Trigonal MgZrSb2 from first principles

MgZrSb2 was modelled from MgZrBi2 (R-3m; itself made from ScN by substitution) by replacing Bi by Sb.

Method
Structure relaxed by PBEsol in the program GPAW. Also run on that structure: rSCAN (VASP).

Computing times, on virtual CPUs of a shared server
Method | k-points | One run
PBEsol (GPAW) | 10×10×10 | 4 min on 4 CPUs
rSCAN (VASP) | 10×10×10 | not given
One run is the wall time to compute the 4-atom cell from scratch, at fixed geometry with those k-points, plus any analysis of its bands, orbitals and charges, which differs between methods.

The density of states is a broadened average over interpolated bands, and can be 20% or more from the value at the Fermi level itself. The Fermi velocity is from interpolated bands, which at times puts it 10 to 20% too low.

Structure
The crystal is trigonal (R-3m). Its primitive cell in extended XYZ format, in Å:
4
Lattice="0 4.0298 0 0 2.0149 3.4899 7.0616 -2.0149 -1.1633" pbc="T T T"
Mg 0 0 0
Zr 3.531 2.015 1.163
Sb 1.786 4.03 2.327
Sb 5.276 0 0

Properties
Formation energy (eV/atom): PBEsol gives −0.433
Volume per atom (Å³): PBEsol gives 24.83
Density of states at E_F (states/eV per atom): PBEsol gives 0.36, rSCAN gives 0.29
Mean Fermi velocity (10⁵ m/s): PBEsol gives 5.6, rSCAN gives 5.9

It has no band gap in PBEsol, and the states at the Fermi level are mainly Zr d and Sb p. Local-orbital PBE in the program CP2K disagrees on the volume per atom, giving 26.62 Å³. The machine-learned potential SevenNet-l3i5 has no result, as it relaxes the parent to another structure.